Relaxed structures: LaOs2Ga2C

In LaOs2Ga2C, a fraction x of the Ga atoms was replaced by Cu. Every composition used one cell of 12 atoms with 4 of these sites, and the atoms and the lattice relaxed.

La2Os4Ga3CuC2 (I4mm), unstable to distortion according to a learned potential, relaxed in PBEsol:
{"group": "I4mm", "cell": {"a": 5.79, "c": 11.184}, "sites": [["C", "4b", 0, 0.5, 0.2494], ["Cu", "2a", 0, 0, 0.1051], ["Ga", "2a", 0, 0, 0.3872], ["Ga", "2a", 0, 0, 0.6102], ["Ga", "2a", 0, 0, 0.893], ["La", "4b", 0, 0.5, 0.0021], ["Os", "8c", 0.2493, 0.2493, 0.7504]]}

La2Os4Ga3CuC2 (I4mm), unstable to distortion according to a learned potential, relaxed in HSE06:
{"group": "I4mm", "cell": {"a": 5.804, "c": 11.296}, "sites": [["C", "4b", 0, 0.5, 0.2495], ["Cu", "2a", 0, 0, 0.1045], ["Ga", "2a", 0, 0, 0.3857], ["Ga", "2a", 0, 0, 0.6124], ["Ga", "2a", 0, 0, 0.8906], ["La", "4b", 0, 0.5, 0.0017], ["Os", "8c", 0.249, 0.249, 0.7511]]}

LaOs2GaCuC (P4mm), relaxed in r2SCAN:
{"group": "P4mm", "cell": {"a": 4.094, "c": 5.626}, "sites": [["C", "1b", 0.5, 0.5, 0.4977], ["Cu", "1a", 0, 0, 0.2084], ["Ga", "1a", 0, 0, 0.7806], ["La", "1b", 0.5, 0.5, 0.007], ["Os", "2c", 0, 0.5, 0.5031]]}

LaOs2GaCuC (P4mm), relaxed in PBEsol:
{"group": "P4mm", "cell": {"a": 4.068, "c": 5.583}, "sites": [["C", "1b", 0.5, 0.5, 0.4972], ["Cu", "1a", 0, 0, 0.2084], ["Ga", "1a", 0, 0, 0.7836], ["La", "1b", 0.5, 0.5, 0.0068], ["Os", "2c", 0, 0.5, 0.502]]}

LaOs2GaCuC (P4mm), relaxed in HSE06:
{"group": "P4mm", "cell": {"a": 4.085, "c": 5.627}, "sites": [["C", "1b", 0.5, 0.5, 0.4983], ["Cu", "1a", 0, 0, 0.2086], ["Ga", "1a", 0, 0, 0.7777], ["La", "1b", 0.5, 0.5, 0.0058], ["Os", "2c", 0, 0.5, 0.5048]]}

La2Os4GaCu3C2 (I4mm), relaxed in PBEsol:
{"group": "I4mm", "cell": {"a": 5.724, "c": 11.174}, "sites": [["C", "4b", 0, 0.5, 0.2496], ["Cu", "2a", 0, 0, 0.1031], ["Cu", "2a", 0, 0, 0.3954], ["Cu", "2a", 0, 0, 0.6076], ["Ga", "2a", 0, 0, 0.8898], ["La", "4b", 0, 0.5, 0.0018], ["Os", "8c", 0.2488, 0.2488, 0.2504]]}

La2Os4GaCu3C2 (I4mm), relaxed in HSE06:
{"group": "I4mm", "cell": {"a": 5.732, "c": 11.342}, "sites": [["C", "4b", 0, 0.5, 0.2502], ["Cu", "2a", 0, 0, 0.1007], ["Cu", "2a", 0, 0, 0.397], ["Cu", "2a", 0, 0, 0.6102], ["Ga", "2a", 0, 0, 0.885], ["La", "4b", 0, 0.5, 0.0016], ["Os", "8c", 0.2474, 0.2474, 0.2509]]}

LaOs2Cu2C (P4/mmm), relaxed in r2SCAN:
{"group": "P4/mmm", "cell": {"a": 4.032, "c": 5.693}, "sites": [["C", "1b", 0, 0, 0.5], ["Cu", "2h", 0.5, 0.5, 0.2106], ["La", "1a", 0, 0, 0], ["Os", "2e", 0, 0.5, 0.5]]}

LaOs2Cu2C (P4/mmm), relaxed in PBEsol:
{"group": "P4/mmm", "cell": {"a": 4.018, "c": 5.617}, "sites": [["C", "1b", 0, 0, 0.5], ["Cu", "2h", 0.5, 0.5, 0.2109], ["La", "1a", 0, 0, 0], ["Os", "2e", 0, 0.5, 0.5]]}

LaOs2Cu2C (P4/mmm), relaxed in HSE06:
{"group": "P4/mmm", "cell": {"a": 4.012, "c": 5.748}, "sites": [["C", "1b", 0, 0, 0.5], ["Cu", "2h", 0.5, 0.5, 0.2108], ["La", "1a", 0, 0, 0], ["Os", "2e", 0, 0.5, 0.5]]}
